Magnetic moments of Y4VGa12 (Im-3m)

The starting structure is that of Y4FeGa12 (Im-3m), with Fe replaced by V.

VASP relaxed the atoms and the lattice in PBE, with PBE PAW potentials (V_pv, Ga_d, Y_sv), a 520 eV cutoff, Gaussian smearing of 0.1 eV and 4×4×4 k-points along the computed cell's own vectors. The spins are collinear and spin–orbit coupling is left out, so no moment has an orbital part. An atom's moment is the part within a sphere round it, so the atoms' moments needn't add up to the cell's.

Computing times, on virtual CPUs of a shared Intel Xeon server
Method | k-points | Work | Runs | Total CPU time
PBE (VASP) | 4×4×4 | 1 cell of 17 atoms, relaxed | 2 | 31 min
A total includes any relaxation, mostly from another method's geometry, and further runs for band edges, spin states, other properties or references, whose cells and meshes can differ.

The PBE formation energy is against the pure elements, each relaxed by the same method, and has no fitted corrections. In a test on known compounds, such values lay typically 0.05 eV per atom from measured enthalpies, and over 0.18 in one case of ten. It doesn't show whether the crystal is stable against other compounds.

The crystal is cubic, Im-3m (No. 229), with a = 8.660 Å. These and the sites are of the conventional cell, and the computed one has 17 atoms.

Element | Site | Position | Spin moment in PBE (μB)
V | 2a | 0, 0, 0 | 0.00
Ga | 12d | 0, 1/4, 1/2 | 0.00
Ga | 12e | 0, 0, 0.2893 | 0.00
Y | 8c | 1/4, 1/4, 1/4 | 0.00

Property | Method and value
Net spin moment of the 17-atom cell | PBE gives 0.00 μB
Formation energy | PBE gives −0.520 eV/atom
Volume | PBE gives 19.10 Å³ per atom

In PBE the state given has no atom with a moment of 0.1 μB or more, and no gap or one of under 0.1 eV. Its spins started with sizes of 2.5 μB on V. The crystal was relaxed from a start with parallel spins. No antiparallel start was tried, and one might keep its moments. The relaxation kept the symmetry of the atoms and their starting spins. Any distortions of under 0.02 Å were then averaged out.